Relaxed structures: InAlPSb

Films of InAlPSb with (11-20) faces were cut to different thicknesses. Each has the bulk's composition, and bare surfaces. Indices refer to the conventional cell of the ordered crystal (P3m1). The in-plane lattice was held at the bulk's, and all atoms relaxed.

The (11-20) surface of InAlPSb (P3m1), 4.2 Å film, relaxed in r2SCAN (VASP):
8
Lattice="6.9927 0 0 0 7.3824 0 0 0 15.124" pbc="T T F"
Sb 4.48 6.219 6.12
P 1.212 1.164 6.432
In 0.052 6.456 7.187
Al 3.347 0.926 7.257
In 0.052 2.765 7.937
Al 3.347 4.618 7.867
P 1.212 4.855 8.692
Sb 4.48 2.528 9.004

The (11-20) surface of InAlPSb (P3m1), 6.4 Å film, relaxed in r2SCAN (VASP):
12
Lattice="6.9927 0 0 0 7.3824 0 0 0 17.2479" pbc="T T F"
Sb 4.366 5.945 6.176
P 1.13 1.336 6.395
Al 3.317 0.856 6.909
In 0.013 6.523 6.888
In 0.414 2.434 8.624
Sb 4.51 2.519 8.624
P 1.146 4.951 8.624
Al 3.548 5.071 8.624
Al 3.317 0.856 10.339
In 0.013 6.523 10.36
P 1.13 1.336 10.853
Sb 4.366 5.945 11.072

The (11-20) surface of InAlPSb (P3m1), 8.5 Å film, relaxed in r2SCAN (VASP):
16
Lattice="6.9927 0 0 0 7.3824 0 0 0 19.3719" pbc="T T F"
Sb 4.362 5.996 6.091
P 1.112 1.283 6.456
Al 3.289 0.819 7.015
In 6.943 6.511 7.016
Al 3.52 5.016 8.449
In 0.34 2.465 8.572
P 1.14 4.933 8.625
Sb 4.468 2.507 8.679
P 1.14 1.241 10.746
Sb 4.468 6.198 10.693
In 0.34 6.156 10.799
Al 3.52 1.324 10.923
In 6.943 2.82 12.356
Al 3.289 4.511 12.356
P 1.112 4.975 12.916
Sb 4.362 2.305 13.281
